Computed properties of HfWSSe3 (P3m1)

HfWSSe3 was modelled from NbWSSe3 (P3m1; itself made from WSe2 by substitution) by replacing Nb by Hf.

The geometry is from rev-vdW-DF2 (VASP, 500 eV cutoff) under symmetry constraints.

Computing times, on virtual CPUs of a shared server
Method | k-points | One run
rev-vdW-DF2 (VASP) | 12×12×3 | 3.6 min on 1 CPU
One run is the wall time to compute the 6-atom cell from scratch, at fixed geometry with those k-points, plus any analysis of its bands, orbitals and charges, which differs between methods.

The formation energy's elemental references include the S8 molecule.

Trigonal, P3m1 (No. 156), with a = 3.442 Å, c = 12.778 Å
S 1b (1/3, 2/3, 0.6200)
Se 1b (1/3, 2/3, 0.8798), 1c (2/3, 1/3, 0.3810), 1c (2/3, 1/3, 0.1249)
Hf 1c (2/3, 1/3, 0.7412)
W 1b (1/3, 2/3, 0.2530)

Hf has 3 S at 2.52 and 3 Se at 2.66 Å; W has 6 Se at 2.57 Å.

Property | rev-vdW-DF2
Formation energy (eV/atom) | −0.906
Volume per atom (Å³) | 21.85

It has no band gap in rev-vdW-DF2.